Mg2Hg3Zn2Se7 (R3m)

Mg2Hg3Zn2Se7 was derived from Mg2Hg3Zn2Te7 (R3m; itself made from ZnTe by substitution) by replacing Te by Se.

Structure relaxed by HSE06 in the program VASP. Relaxed separately: r2SCAN (VASP) and the machine-learned potential SevenNet-0.

Computing times, on virtual CPUs of a shared Intel Xeon server
Method | k-points | One run
HSE06 (VASP) | 3×3×3 | 8.1 min on 16 CPUs
r2SCAN (VASP) | 7×7×7 | 6.3 min on 16 CPUs
TASK (VASP) | 7×7×7 | 7.9 min on 8 CPUs
SevenNet-0 | n/a | under 1 s on 1 CPU
One run is the wall time to compute the 14-atom cell from scratch, at fixed geometry with those k-points, plus any analysis of its bands, orbitals and charges, which differs between methods. Semilocal runs correct the energies, forces and stresses of HSE06 (VASP) for a coarse k-mesh, and a single run's time leaves them out.

Spin-orbit coupling is left out of the properties listed below, though the crystal holds Hg. The HSE06 k-mesh is coarse, which can put its gap about 0.1 eV off.

The crystal is trigonal (R3m). Its primitive cell in POSCAR format:
Mg2Hg3Zn2Se7
1.0
0 2.1116 -3.6574
0 -4.2232 0
-24.2366 0 2.4383
Mg Zn Se Hg
2 2 7 3
Direct
0.9953 0.4977 0.493
0.7125 0.3563 0.0688
0.2884 0.6442 0.9327
0.5712 0.7856 0.3568
0.9351 0.9675 0.9026
0.5003 0.2502 0.7505
0.0661 0.533 0.5991
0.6392 0.8196 0.4588
0.2179 0.1089 0.3268
0.7832 0.3916 0.1749
0.3564 0.6782 0.0347
0.8619 0.931 0.7929
0.4275 0.2138 0.6413
0.1449 0.0724 0.2173

Property | Method and value
Band gap (eV) | HSE06 gives 0.91, r2SCAN gives 0.41
Formation energy (eV/atom) | HSE06 gives −0.764, r2SCAN gives −0.736, SevenNet-0 gives −0.628
Volume per atom (Å³) | HSE06 gives 26.74, r2SCAN gives 26.62, SevenNet-0 gives 27.63
Bulk modulus (GPa) | SevenNet-0 gives 45
Harmonic-mean electron mass (m_e) | r2SCAN gives 0.068
Harmonic-mean hole mass (m_e) | r2SCAN gives 0.21

In HSE06 the valence edge is mainly Se p; the conduction edge is mainly Hg s and Se s. PBEsol in the program VASP disagrees on the band gap, giving 0.00 eV. Local-orbital BLYP in the program SIESTA disagrees on the band gap, giving 0.16 eV.

At 0 K, SevenNet-0 finds no imaginary vibration in a supercell of 56 atoms.